Relaxed structures: NaN3

In NaN3, every N atom was replaced by P or As. Each began in the structure of NaN3, and the atoms and the lattice relaxed within its symmetry.

NaN3 (R-3m), relaxed in PBEsol (Quantum ESPRESSO):
{"group": "R-3m", "cell": {"a": 3.643, "c": 15.284}, "sites": [["N", "3b", 0, 0, 0.5], ["N", "6c", 0, 0, 0.4227], ["Na", "3a", 0, 0, 0]]}

NaN3 (R-3m), relaxed in LDA (SIESTA):
{"group": "R-3m", "cell": {"a": 3.499, "c": 15.183}, "sites": [["N", "3a", 0, 0, 0], ["N", "6c", 0, 0, 0.0791], ["Na", "3b", 0, 0, 0.5]]}

NaP3 (R-3m), relaxed in PBEsol (Quantum ESPRESSO):
{"group": "R-3m", "cell": {"a": 5.016, "c": 16.755}, "sites": [["Na", "3b", 0, 0, 0.5], ["P", "3a", 0, 0, 0], ["P", "6c", 0, 0, 0.1181]]}

NaP3 (R-3m), relaxed in r2SCAN (VASP) (doubtful: it relaxed to a cell whose proportions differ from the given one's by over 8%):
{"group": "R-3m", "cell": {"a": 4.89, "c": 18.327}, "sites": [["Na", "3b", 0, 0, 0.5], ["P", "3a", 0, 0, 0], ["P", "6c", 0, 0, 0.1061]]}

NaP3 (R-3m), relaxed in LDA (SIESTA):
{"group": "R-3m", "cell": {"a": 4.912, "c": 16.262}, "sites": [["Na", "3b", 0, 0, 0.5], ["P", "3a", 0, 0, 0], ["P", "6c", 0, 0, 0.1229]]}

NaAs3 (R-3m), unstable to distortion according to a learned potential, relaxed in r2SCAN (VASP):
{"group": "R-3m", "cell": {"a": 5.125, "c": 18.441}, "sites": [["As", "3a", 0, 0, 0], ["As", "6c", 0, 0, 0.119], ["Na", "3b", 0, 0, 0.5]]}

NaAs3 (R-3m), unstable to distortion according to a learned potential, relaxed in LDA (SIESTA):
{"group": "R-3m", "cell": {"a": 5.008, "c": 17.536}, "sites": [["As", "3b", 0, 0, 0.5], ["As", "6c", 0, 0, 0.3701], ["Na", "3a", 0, 0, 0]]}
